Relaxed structures: CoNi3Al2

In CoNi3Al2, one Al atom in 8 (next to 4 Co and 4 Ni) was replaced by Si, Zn or Ga. All runs used one cell of 24 atoms, in which the atoms and the lattice relaxed.

CoNi3Al2 (P4mm), spin-polarized, relaxed in r2SCAN (VASP) (doubtful):
{"group": "P4mm", "cell": {"a": 2.8, "c": 8.735}, "sites": [["Al", "1a", 0, 0, 0.3257], ["Al", "1b", 0.5, 0.5, 0.8364], ["Co", "1b", 0.5, 0.5, 0.503], ["Ni", "1a", 0, 0, 0.6699], ["Ni", "1a", 0, 0, 0.9964], ["Ni", "1b", 0.5, 0.5, 0.1686]]}

Si substituting for Al (next to 4 Co and 4 Ni) in CoNi3Al2 (P4mm), 1 in 8, spin-polarized, relaxed in PBEsol (VASP):
{"group": "I4mm", "cell": {"a": 5.55, "c": 17.239}, "sites": [["Al", "2a", 0, 0, 0.8342], ["Al", "4b", 0, 0.5, 0.3328], ["Al", "8c", 0.249, 0.249, 0.0837], ["Co", "8c", 0.2445, 0.2445, 0.2533], ["Ni", "2a", 0, 0, 0.165], ["Ni", "2a", 0, 0, 0.5047], ["Ni", "2a", 0, 0, 0.6682], ["Ni", "2a", 0, 0, 0.9966], ["Ni", "4b", 0, 0.5, 0.0006], ["Ni", "4b", 0, 0.5, 0.1668], ["Ni", "8c", 0.2388, 0.2388, 0.4134], ["Si", "2a", 0, 0, 0.329]]}

Zn substituting for Al (next to 4 Co and 4 Ni) in CoNi3Al2 (P4mm), 1 in 8, spin-polarized, relaxed in PBEsol (VASP):
{"group": "I4mm", "cell": {"a": 5.571, "c": 17.355}, "sites": [["Al", "2a", 0, 0, 0.842], ["Al", "4b", 0, 0.5, 0.3339], ["Al", "8c", 0.2458, 0.2458, 0.0827], ["Co", "8c", 0.235, 0.235, 0.7494], ["Ni", "2a", 0, 0, 0.172], ["Ni", "2a", 0, 0, 0.5057], ["Ni", "2a", 0, 0, 0.6616], ["Ni", "2a", 0, 0, 0.9969], ["Ni", "4b", 0, 0.5, 0.0011], ["Ni", "4b", 0, 0.5, 0.1669], ["Ni", "8c", 0.2402, 0.2402, 0.4159], ["Zn", "2a", 0, 0, 0.3261]]}

Ga substituting for Al (next to 4 Co and 4 Ni) in CoNi3Al2 (P4mm), 1 in 8, spin-polarized, relaxed in PBEsol (VASP):
{"group": "I4mm", "cell": {"a": 5.591, "c": 17.192}, "sites": [["Al", "2a", 0, 0, 0.8358], ["Al", "4b", 0, 0.5, 0.3331], ["Al", "8c", 0.2487, 0.2487, 0.0832], ["Co", "8c", 0.2462, 0.2462, 0.7505], ["Ga", "2a", 0, 0, 0.3303], ["Ni", "2a", 0, 0, 0.1671], ["Ni", "2a", 0, 0, 0.5035], ["Ni", "2a", 0, 0, 0.6658], ["Ni", "2a", 0, 0, 0.9992], ["Ni", "4b", 0, 0.5, 0.0013], ["Ni", "4b", 0, 0.5, 0.1664], ["Ni", "8c", 0.2459, 0.2459, 0.4154]]}

Ga substituting for Al (next to 4 Co and 4 Ni) in CoNi3Al2 (P4mm), 1 in 8, spin-polarized, relaxed in r2SCAN (VASP) (doubtful):
{"group": "I4mm", "cell": {"a": 5.603, "c": 17.472}, "sites": [["Al", "2a", 0, 0, 0.8382], ["Al", "4b", 0, 0.5, 0.3375], ["Al", "8c", 0.2495, 0.2495, 0.0817], ["Co", "8c", 0.2489, 0.2489, 0.7485], ["Ga", "2a", 0, 0, 0.3361], ["Ni", "2a", 0, 0, 0.0008], ["Ni", "2a", 0, 0, 0.1644], ["Ni", "2a", 0, 0, 0.503], ["Ni", "2a", 0, 0, 0.6649], ["Ni", "4b", 0, 0.5, 0.0018], ["Ni", "4b", 0, 0.5, 0.1649], ["Ni", "8c", 0.2486, 0.2486, 0.4159]]}
